Crystal record: SrGeCO (P3m1)

SrGeCO was derived from PbSnCO (P3m1; itself made from GaN by substitution) by replacing Pb by Sr, then replacing Sn by Ge.

Method
We optimised the atoms and lattice with plane-wave PBEsol in VASP, keeping the symmetry. We then ran SCAN (VASP) on the result. For comparison we relaxed it with the machine-learned potential MACE-MPA-0.

Computing times, on virtual CPUs of a shared server
Method | k-points | One run
PBEsol (VASP) | 12×12×6 | 53 s on 1 CPU
SCAN (VASP) | 12×12×6 | 3.1 min on 1 CPU
MACE-MPA-0 | n/a | under 1 s on 1 CPU
One run is the wall time to compute the 4-atom cell from scratch, at fixed geometry with those k-points, plus any analysis of its bands, orbitals and charges, which differs between methods.

A machine-learned potential finds that this structure, once disturbed, distorts and gains at least 135 meV per atom. The formation energy's elemental references include diamond-cubic C.

Properties
Property | Method and value
Band gap (eV) | PBEsol gives 0.90, SCAN gives 1.14
Formation energy (eV/atom) | PBEsol gives −0.765, MACE-MPA-0 gives −0.733
Volume per atom (Å³) | PBEsol gives 16.03, MACE-MPA-0 gives 16.79
Harmonic-mean electron mass (m_e) | SCAN gives 0.154
Harmonic-mean hole mass (m_e) | SCAN gives 1.85
Highest TO phonon at Γ (cm⁻¹) | PBEsol gives 544, MACE-MPA-0 gives 491

In PBEsol the gap is indirect; the valence edge is mainly C p; the conduction edge is mainly C s and Ge s.

Stability
At 0 K, PBEsol finds no imaginary vibration at the zone centre, though MACE-MPA-0 finds it unstable against strain.

Structure
The crystal is trigonal, P3m1 (No. 156), with a = 3.473 Å, c = 6.138 Å. Its sites are C 1a (0, 0, 0.435); O 1b (1/3, 2/3, 0.818); Ge 1b (1/3, 2/3, 0.506); Sr 1a (0, 0, 0.991). Sr has 1 C at 2.73 and 3 O at 2.27 Å; Ge has 3 C at 2.05 and 1 O at 1.92 Å.